Relaxed structures: HfTaCSi

In HfTaCSi, every Hf atom was replaced by Ti, Zr or Nb. Each began in the structure of HfTaCSi, and the atoms and the lattice relaxed within its symmetry.

HfTaCSi (R3m), unstable to distortion according to a learned potential, relaxed in LAK (VASP):
{"group": "R3m", "cell": {"a": 3.237, "c": 19.768}, "sites": [["C", "3a", 0, 0, 0.2474], ["Hf", "3a", 0, 0, 0.9787], ["Si", "3a", 0, 0, 0.7535], ["Ta", "3a", 0, 0, 0.5204]]}

NbTaCSi (R3m), unstable to distortion according to a learned potential, relaxed in LAK (VASP):
{"group": "R3m", "cell": {"a": 3.211, "c": 19.481}, "sites": [["C", "3a", 0, 0, 0.248], ["Nb", "3a", 0, 0, 0.9783], ["Si", "3a", 0, 0, 0.7513], ["Ta", "3a", 0, 0, 0.5223]]}

NbTaCSi (R3m), held on the lattice of HfTaCSi, relaxed in PBE (VASP):
{"group": "R3m", "cell": {"a": 3.201, "c": 20.065}, "sites": [["C", "3a", 0, 0, 0.7507], ["Nb", "3a", 0, 0, 0.0239], ["Si", "3a", 0, 0, 0.2493], ["Ta", "3a", 0, 0, 0.4761]]}
